Relaxed structures: Ga4TeS3

The S and Te atoms of Ga4TeS3 were arranged in different patterns on the sites that they share. All patterns used one cell of 16 atoms with 8 of these sites, and the atoms and the lattice relaxed.

Ga4TeS3 (P1), relaxed in rev-vdW-DF2 (VASP):
16
Lattice="-0.8243 3.7514 6.3963 0.8251 3.7506 -6.3957 -8.1129 -1.8763 0.0176" pbc="T T T"
S -5.278 1.875 -3.933
Ga -0.764 1.877 -3.313
Ga -6.446 3.75 -3.01
S -1.899 3.752 -2.415
S -5.687 -0.001 -0.745
S -5.686 3.75 -0.745
Ga -1.148 -0.001 -0.206
Ga -1.148 3.75 -0.206
Ga -6.85 1.874 0.193
Ga -6.849 5.625 0.193
Te -2.729 1.875 0.709
Te -2.728 5.626 0.71
S -6.102 1.875 2.463
Ga -1.589 1.877 3.083
Ga -7.27 3.751 3.386
S -2.724 3.752 3.981

Ga4TeS3 (C2/m), P1 order with 44% unlike pairs, relaxed in rev-vdW-DF2 (VASP):
{"group": "C2/m", "cell": {"a": 12.938, "b": 7.466, "c": 10.293, "beta": 128.92}, "sites": [["Ga", "4i", 0.1693, 0, 0.8439], ["Ga", "4i", 0.1752, 0.5, 0.8511], ["Ga", "8j", 0.0751, 0.2462, 0.1529], ["S", "4i", 0.2235, 0, 0.2792], ["S", "8j", 0.0268, 0.2512, 0.7203], ["Te", "4i", 0.248, 0, 0.6615]]}
